Relaxed structures: YSc5N6

In YSc5N6, every Y atom was replaced by La or Lu. Each began in the structure of YSc5N6, and the atoms and the lattice relaxed within its symmetry.

YSc5N6 (P-3m1), relaxed in r2SCAN (our DFT code):
{"group": "P-3m1", "cell": {"a": 3.229, "c": 15.824}, "sites": [["N", "2c", 0, 0, 0.2553], ["N", "2d", "1/3", "2/3", 0.4185], ["N", "2d", "1/3", "2/3", 0.9078], ["Sc", "1b", 0, 0, 0.5], ["Sc", "2d", "1/3", "2/3", 0.1739], ["Sc", "2d", "1/3", "2/3", 0.6631], ["Y", "1a", 0, 0, 0]]}

YSc5N6 (P-3m1), relaxed in BEEF-vdW (VASP):
{"group": "P-3m1", "cell": {"a": 3.246, "c": 15.898}, "sites": [["N", "2c", 0, 0, 0.2552], ["N", "2d", "1/3", "2/3", 0.4184], ["N", "2d", "1/3", "2/3", 0.908], ["Sc", "1b", 0, 0, 0.5], ["Sc", "2d", "1/3", "2/3", 0.1737], ["Sc", "2d", "1/3", "2/3", 0.6632], ["Y", "1a", 0, 0, 0]]}

YSc5N6 (P-3m1), relaxed in r2SCAN+SOC (our DFT code):
{"group": "P-3m1", "cell": {"a": 3.229, "c": 15.824}, "sites": [["N", "2c", 0, 0, 0.2553], ["N", "2d", "1/3", "2/3", 0.4185], ["N", "2d", "1/3", "2/3", 0.9078], ["Sc", "1b", 0, 0, 0.5], ["Sc", "2d", "1/3", "2/3", 0.1739], ["Sc", "2d", "1/3", "2/3", 0.6631], ["Y", "1a", 0, 0, 0]]}

YSc5N6 (P-3m1), relaxed in HSE06 (our DFT code):
{"group": "P-3m1", "cell": {"a": 3.222, "c": 15.789}, "sites": [["N", "2c", 0, 0, 0.2552], ["N", "2d", "1/3", "2/3", 0.4184], ["N", "2d", "1/3", "2/3", 0.908], ["Sc", "1b", 0, 0, 0.5], ["Sc", "2d", "1/3", "2/3", 0.1737], ["Sc", "2d", "1/3", "2/3", 0.6632], ["Y", "1a", 0, 0, 0]]}

YSc5N6 (P-3m1), relaxed in HSE12s+SOC (our DFT code):
{"group": "P-3m1", "cell": {"a": 3.217, "c": 15.765}, "sites": [["N", "2c", 0, 0, 0.2552], ["N", "2d", "1/3", "2/3", 0.4184], ["N", "2d", "1/3", "2/3", 0.908], ["Sc", "1b", 0, 0, 0.5], ["Sc", "2d", "1/3", "2/3", 0.1737], ["Sc", "2d", "1/3", "2/3", 0.6632], ["Y", "1a", 0, 0, 0]]}

LaSc5N6 (P-3m1), relaxed in PBEsol (our DFT code):
{"group": "P-3m1", "cell": {"a": 3.232, "c": 16.071}, "sites": [["La", "1a", 0, 0, 0], ["N", "2c", 0, 0, 0.2622], ["N", "2d", "1/3", "2/3", 0.4207], ["N", "2d", "1/3", "2/3", 0.8959], ["Sc", "1b", 0, 0, 0.5], ["Sc", "2d", "1/3", "2/3", 0.1825], ["Sc", "2d", "1/3", "2/3", 0.6589]]}

LaSc5N6 (P-3m1), relaxed in BEEF-vdW (VASP):
{"group": "P-3m1", "cell": {"a": 3.278, "c": 16.249}, "sites": [["La", "1a", 0, 0, 0], ["N", "2c", 0, 0, 0.2616], ["N", "2d", "1/3", "2/3", 0.4205], ["N", "2d", "1/3", "2/3", 0.8967], ["Sc", "1b", 0, 0, 0.5], ["Sc", "2d", "1/3", "2/3", 0.1821], ["Sc", "2d", "1/3", "2/3", 0.659]]}

LaSc5N6 (P-3m1), relaxed in r2SCAN+SOC (our DFT code):
{"group": "P-3m1", "cell": {"a": 3.26, "c": 16.178}, "sites": [["La", "1a", 0, 0, 0], ["N", "2c", 0, 0, 0.2618], ["N", "2d", "1/3", "2/3", 0.4206], ["N", "2d", "1/3", "2/3", 0.8965], ["Sc", "1b", 0, 0, 0.5], ["Sc", "2d", "1/3", "2/3", 0.1824], ["Sc", "2d", "1/3", "2/3", 0.6589]]}

LaSc5N6 (P-3m1), relaxed in HSE06 (our DFT code):
{"group": "P-3m1", "cell": {"a": 3.255, "c": 16.126}, "sites": [["La", "1a", 0, 0, 0], ["N", "2c", 0, 0, 0.2614], ["N", "2d", "1/3", "2/3", 0.4205], ["N", "2d", "1/3", "2/3", 0.8973], ["Sc", "1b", 0, 0, 0.5], ["Sc", "2d", "1/3", "2/3", 0.1819], ["Sc", "2d", "1/3", "2/3", 0.6591]]}

LaSc5N6 (P-3m1), relaxed in HSE12s+SOC (our DFT code):
{"group": "P-3m1", "cell": {"a": 3.251, "c": 16.103}, "sites": [["La", "1a", 0, 0, 0], ["N", "2c", 0, 0, 0.2614], ["N", "2d", "1/3", "2/3", 0.4205], ["N", "2d", "1/3", "2/3", 0.8973], ["Sc", "1b", 0, 0, 0.5], ["Sc", "2d", "1/3", "2/3", 0.1819], ["Sc", "2d", "1/3", "2/3", 0.6591]]}

LuSc5N6 (P-3m1), relaxed in PBEsol (our DFT code):
{"group": "P-3m1", "cell": {"a": 3.187, "c": 15.606}, "sites": [["Lu", "1a", 0, 0, 0], ["N", "2c", 0, 0, 0.2532], ["N", "2d", "1/3", "2/3", 0.4177], ["N", "2d", "1/3", "2/3", 0.9115], ["Sc", "1b", 0, 0, 0.5], ["Sc", "2d", "1/3", "2/3", 0.1711], ["Sc", "2d", "1/3", "2/3", 0.6645]]}

LuSc5N6 (P-3m1), relaxed in LDA (VASP):
{"group": "P-3m1", "cell": {"a": 3.165, "c": 15.496}, "sites": [["Lu", "1a", 0, 0, 0], ["N", "2c", 0, 0, 0.2532], ["N", "2d", "1/3", "2/3", 0.4178], ["N", "2d", "1/3", "2/3", 0.9114], ["Sc", "1b", 0, 0, 0.5], ["Sc", "2d", "1/3", "2/3", 0.1712], ["Sc", "2d", "1/3", "2/3", 0.6645]]}

LuSc5N6 (P-3m1), relaxed in BEEF-vdW (VASP):
{"group": "P-3m1", "cell": {"a": 3.23, "c": 15.811}, "sites": [["Lu", "1a", 0, 0, 0], ["N", "2c", 0, 0, 0.2534], ["N", "2d", "1/3", "2/3", 0.4178], ["N", "2d", "1/3", "2/3", 0.9111], ["Sc", "1b", 0, 0, 0.5], ["Sc", "2d", "1/3", "2/3", 0.1713], ["Sc", "2d", "1/3", "2/3", 0.6644]]}

LuSc5N6 (P-3m1), relaxed in r2SCAN+SOC (our DFT code):
{"group": "P-3m1", "cell": {"a": 3.21, "c": 15.717}, "sites": [["Lu", "1a", 0, 0, 0], ["N", "2c", 0, 0, 0.253], ["N", "2d", "1/3", "2/3", 0.4177], ["N", "2d", "1/3", "2/3", 0.9118], ["Sc", "1b", 0, 0, 0.5], ["Sc", "2d", "1/3", "2/3", 0.1709], ["Sc", "2d", "1/3", "2/3", 0.6646]]}

LuSc5N6 (P-3m1), relaxed in HSE06 (our DFT code):
{"group": "P-3m1", "cell": {"a": 3.207, "c": 15.707}, "sites": [["Lu", "1a", 0, 0, 0], ["N", "2c", 0, 0, 0.2535], ["N", "2d", "1/3", "2/3", 0.4178], ["N", "2d", "1/3", "2/3", 0.9108], ["Sc", "1b", 0, 0, 0.5], ["Sc", "2d", "1/3", "2/3", 0.1714], ["Sc", "2d", "1/3", "2/3", 0.6643]]}

LuSc5N6 (P-3m1), relaxed in HSE12s+SOC (our DFT code):
{"group": "P-3m1", "cell": {"a": 3.202, "c": 15.686}, "sites": [["Lu", "1a", 0, 0, 0], ["N", "2c", 0, 0, 0.2535], ["N", "2d", "1/3", "2/3", 0.4179], ["N", "2d", "1/3", "2/3", 0.9107], ["Sc", "1b", 0, 0, 0.5], ["Sc", "2d", "1/3", "2/3", 0.1715], ["Sc", "2d", "1/3", "2/3", 0.6643]]}
